Hf2Se3 (P21/m)

The starting structure is a calculated one from the Alexandria database (agm002185362).

Structure relaxed by r2SCAN in our DFT code. Relaxed separately: PBEsol (our DFT code), the machine-learned potential PET-MAD-S 1.6 and r2SCAN+D3(BJ) (our DFT code).

Computing times, on virtual CPUs of a shared AMD EPYC server
Method | k-points | One run
r2SCAN (our DFT code) | 5×9×4 | 2 min on 1 CPU
r2SCAN (VASP) | 5×9×4 | not given
PBEsol (our DFT code) | 5×9×4 | 73 s on 1 CPU
OFR2 (VASP) | 5×9×4 | not given
r2SCAN+D3(BJ) (our DFT code) | 5×9×4 | 72 s on 1 CPU
HSE06 (our DFT code) | 5×9×4 | 63 s on 12 CPUs
PET-MAD-S 1.6 | n/a | under 1 s on 1 CPU
One run is the wall time to compute the 10-atom cell from scratch, at fixed geometry with those k-points, plus any analysis of its bands, orbitals and charges, which differs between methods.

The density of states is a broadened average over interpolated bands, and can be 20% or more from the value at the Fermi level itself.

The crystal is monoclinic (P21/m). Its primitive cell in POSCAR format:
Hf2Se3
1.0
6.724 0 0.008
0 3.7649 0
-2.2473 0 9.1685
Se Hf
6 4
Direct
0.5267 0.75 0.3161
0.4733 0.25 0.6839
0.7515 0.75 0.0058
0.2485 0.25 0.9942
0.9709 0.75 0.6597
0.0291 0.25 0.3403
0.139 0.75 0.156
0.861 0.25 0.844
0.283 0.75 0.5004
0.717 0.25 0.4996

At 0 K, PBEsol finds no imaginary vibration at the zone centre.

Formation energy (eV/atom): r2SCAN gives −1.428, PBEsol gives −1.278, PET-MAD-S 1.6 gives −1.444, r2SCAN+D3(BJ) gives −1.447
Volume per atom (Å³): r2SCAN gives 23.22, PBEsol gives 22.02, PET-MAD-S 1.6 gives 22.78, r2SCAN+D3(BJ) gives 22.69
Bulk modulus (GPa): PET-MAD-S 1.6 gives 68
Density of states at E_F (states/eV per atom): r2SCAN gives 0.21, PBEsol gives 0.44, r2SCAN+D3(BJ) gives 0.24
Highest phonon at Γ (cm⁻¹): PBEsol gives 234, PET-MAD-S 1.6 gives 235

It has no band gap in r2SCAN, and the states at the Fermi level are mainly Hf d.